Relaxed structures: VCoSi

In VCoSi, every Co atom was replaced by Ru, Pd or Pt. Each began in the structure of VCoSi, and the atoms and the lattice relaxed within its symmetry.

VCoSi (P63mc), relaxed in HSE06:
{"group": "P6_3mc", "cell": {"a": 3.824, "c": 5.633}, "sites": [["Co", "2b", "1/3", "2/3", 0.1574], ["Si", "2b", "1/3", "2/3", 0.7541], ["V", "2a", 0, 0, 0.4996]]}

VRuSi (P63/mmc), unstable to distortion according to a learned potential, relaxed in PBEsol:
{"group": "P6_3/mmc", "cell": {"a": 4.221, "c": 4.96}, "sites": [["Ru", "2d", "1/3", "2/3", 0.75], ["Si", "2c", "1/3", "2/3", 0.25], ["V", "2a", 0, 0, 0]]}

VRuSi (P63/mmc), unstable to distortion according to a learned potential, relaxed in HSE06:
{"group": "P6_3/mmc", "cell": {"a": 4.213, "c": 4.986}, "sites": [["Ru", "2d", "1/3", "2/3", 0.75], ["Si", "2c", "1/3", "2/3", 0.25], ["V", "2a", 0, 0, 0]]}

VPdSi (P63/mmc), spin-polarized, relaxed in PBEsol:
{"group": "P6_3/mmc", "cell": {"a": 4.188, "c": 5.28}, "sites": [["Pd", "2d", "1/3", "2/3", 0.75], ["Si", "2c", "1/3", "2/3", 0.25], ["V", "2a", 0, 0, 0]]}

VPdSi (P63/mmc), spin-polarized, relaxed in HSE06:
{"group": "P6_3/mmc", "cell": {"a": 4.231, "c": 5.491}, "sites": [["Pd", "2d", "1/3", "2/3", 0.75], ["Si", "2c", "1/3", "2/3", 0.25], ["V", "2a", 0, 0, 0]]}

VPtSi (P63/mmc), spin-polarized, relaxed in r2SCAN:
{"group": "P6_3/mmc", "cell": {"a": 4.205, "c": 5.604}, "sites": [["Pt", "2d", "1/3", "2/3", 0.75], ["Si", "2c", "1/3", "2/3", 0.25], ["V", "2a", 0, 0, 0]]}

VPtSi (P63/mmc), spin-polarized, relaxed in HSE06:
{"group": "P6_3/mmc", "cell": {"a": 4.228, "c": 5.542}, "sites": [["Pt", "2d", "1/3", "2/3", 0.75], ["Si", "2c", "1/3", "2/3", 0.25], ["V", "2a", 0, 0, 0]]}

VPdSi (P63mc), held on the lattice of VCoSi, relaxed in r2SCAN:
{"group": "P6_3mc", "cell": {"a": 3.846, "c": 5.682}, "sites": [["Pd", "2b", "1/3", "2/3", 0.188], ["Si", "2b", "1/3", "2/3", 0.7557], ["V", "2a", 0, 0, 0.4674]]}

VPdSi (P63mc), held on the lattice of VCoSi, relaxed in PBEsol:
{"group": "P6_3mc", "cell": {"a": 3.852, "c": 5.577}, "sites": [["Pd", "2b", "1/3", "2/3", 0.1934], ["Si", "2b", "1/3", "2/3", 0.749], ["V", "2a", 0, 0, 0.4686]]}

VPdSi (P63mc), held on the lattice of VCoSi, relaxed in HSE06:
{"group": "P6_3mc", "cell": {"a": 3.824, "c": 5.634}, "sites": [["Pd", "2b", "1/3", "2/3", 0.1901], ["Si", "2b", "1/3", "2/3", 0.7527], ["V", "2a", 0, 0, 0.4683]]}
